VMnNi6 (Pmm2)

The starting structure is that of MoNi3 (Pmmn), with Mo replaced by equal parts of V and Mn in one ordered arrangement.

How was it computed?
PBEsol: plane-wave DFT (VASP), gave the structure
SevenNet-0: machine-learned potential, relaxed for itself

Computing times, on virtual CPUs of a shared server
Method | k-points | One run
PBEsol (VASP) | 9×7×9 | 3.2 min on 12 CPUs
SevenNet-0 | n/a | under 1 s on 1 CPU
One run is the wall time to compute the 8-atom cell from scratch, at fixed geometry with those k-points, plus any analysis of its bands, orbitals and charges, which differs between methods.

The density of states is a broadened average over interpolated bands, and can be 20% or more from the value at the Fermi level itself. The formation energy's elemental references include antiferromagnetic fcc Mn. The spins were started parallel, and another order may lie lower.

Where are the atoms?
The crystal is orthorhombic (Pmm2). Its primitive cell in POSCAR format:
VMnNi6
1.0
0 4.013 0
4.9602 0 0
0 0 -4.312
V Mn Ni
1 1 6
Direct
0.5 0.5 0.6609
0 0 0.3386
0.5 0.7488 0.1658
0 0.7511 0.8346
0.5 0 0.6716
0 0.5 0.3281
0 0.2489 0.8346
0.5 0.2512 0.1658

What is known of its stability?
At 0 K, SevenNet-0 finds no imaginary vibration in a supercell of 64 atoms.

What does the calculation predict?
Property | Method and value
Formation energy (eV/atom) | PBEsol gives −0.159, SevenNet-0 gives −0.177
Spin moment per atom (μB) | PBEsol gives 0.45
Volume per atom (Å³) | PBEsol gives 10.73, SevenNet-0 gives 11.08
Bulk modulus (GPa) | SevenNet-0 gives 186
Density of states at E_F (states/eV per atom) | PBEsol gives 0.85

It has no band gap in PBEsol, and the states at the Fermi level are mainly Ni d.